Relaxed structures: Ho2CF2

The outermost plane of Ho on both faces of a (11-20) film of Ho2CF2 was replaced by Sc, Y or Er. The film has 20 atoms in its cell. They relaxed, at the in-plane lattice that an earlier step gave it.

A (11-20) film of Ho2CF2, about 7 Å thick, spin-polarized, relaxed in PBEsol:
20
Lattice="6.3793 0 0 0 6.2477 0 0 0 18.4107" pbc="T T F"
F 2.501 1.027 6.439
F 3.878 5.221 6.439
Ho 4.945 1.139 6.665
Ho 1.434 5.109 6.665
C 0 3.124 6.78
C 0 0 8.132
Ho 1.383 2.006 8.185
Ho 4.996 4.241 8.185
F 3.92 2.105 8.336
F 2.459 4.142 8.336
F 2.459 1.019 10.075
F 3.92 5.229 10.075
Ho 4.996 1.117 10.226
Ho 1.383 5.13 10.226
C 0 3.124 10.279
C 0 0 11.631
Ho 1.434 1.985 11.746
Ho 4.945 4.263 11.746
F 3.878 2.097 11.972
F 2.501 4.151 11.972

A (11-20) film of Ho2CF2, about 7 Å thick, with Y for the outermost Ho, spin-polarized, relaxed in PBEsol:
20
Lattice="6.3793 0 0 0 6.2477 0 0 0 18.533" pbc="T T F"
F 2.539 1.038 6.487
F 3.84 5.209 6.487
Y 4.938 1.166 6.728
Y 1.441 5.082 6.728
C 0 3.124 6.825
C 0 0 8.148
Ho 1.377 2.003 8.229
Ho 5.002 4.244 8.229
F 3.924 2.104 8.397
F 2.455 4.144 8.397
F 2.455 1.02 10.136
F 3.924 5.228 10.136
Ho 5.002 1.12 10.304
Ho 1.377 5.127 10.304
C 0 3.124 10.385
C 0 0 11.708
Y 1.441 1.958 11.805
Y 4.938 4.289 11.805
F 3.84 2.086 12.046
F 2.539 4.162 12.046

A (11-20) film of Ho2CF2, about 7 Å thick, with Er for the outermost Ho, spin-polarized, relaxed in PBEsol:
20
Lattice="6.3793 0 0 0 6.2477 0 0 0 18.533" pbc="T T F"
F 2.498 1.029 6.502
F 3.881 5.218 6.502
Er 4.937 1.134 6.735
Er 1.442 5.113 6.735
C 0 3.124 6.833
C 0 0 8.219
Ho 1.378 2.008 8.248
Ho 5.001 4.239 8.248
F 3.924 2.105 8.401
F 2.455 4.143 8.401
F 2.455 1.019 10.132
F 3.924 5.229 10.132
Ho 5.001 1.115 10.285
C 0 3.124 10.314
Ho 1.378 5.132 10.285
C 0 0 11.699
Er 1.442 1.99 11.798
Er 4.937 4.258 11.798
F 3.881 2.095 12.031
F 2.498 4.153 12.031
